Computed properties of Co4GaBi (P-6m2)

The starting structure is that of Co2Ge (P6_3/mmc), with Ge replaced by equal parts of Ga and Bi in one ordered arrangement.

We optimised the atoms and lattice with plane-wave PBE in VASP, keeping the symmetry. For comparison we relaxed it with the machine-learned potential SevenNet-0.

Computing times, on virtual CPUs of a shared server
Method | k-points | One run
PBE (VASP) | 11×11×8 | 2.9 min on 8 CPUs
SevenNet-0 | n/a | under 1 s on 1 CPU
One run is the wall time to compute the 6-atom cell from scratch, at fixed geometry with those k-points, plus any analysis of its bands, orbitals and charges, which differs between methods.

A machine-learned potential finds that this structure, once disturbed, distorts and gains at least 110 meV per atom. The density of states is a broadened average over interpolated bands, and can be 20% or more from the value at the Fermi level itself. The spins were started parallel, and another order may lie lower.

The crystal is hexagonal (P-6m2). Its primitive cell in JSON:
{"lattice_angstrom": [[4.2587, 0.0, 0.0], [-2.1294, 3.6882, 0.0], [0.0, 0.0, 5.2312]], "species": ["Co", "Co", "Co", "Co", "Ga", "Bi"], "fractional": [[0.3333, 0.6667, 0.0], [0.6667, 0.3333, 0.277], [0.6667, 0.3333, 0.723], [0.0, 0.0, 0.5], [0.3333, 0.6667, 0.5], [0.0, 0.0, 0.0]]}

At 0 K, SevenNet-0 finds it unstable, with imaginary vibration at the zone centre (down to 81i cm⁻¹). In PBE it is unstable against its elements.

Property | Method and value
Formation energy (eV/atom) | PBE gives 0.289, SevenNet-0 gives 0.227
Spin moment per atom (μB) | PBE gives 0.59
Volume per atom (Å³) | PBE gives 13.69, SevenNet-0 gives 13.73
Density of states at E_F (states/eV per atom) | PBE gives 1.62

It has no band gap in PBE, and the states at the Fermi level are mainly Co d. Local-orbital LDA in the program CP2K has no result, as it didn't converge within the allowed steps.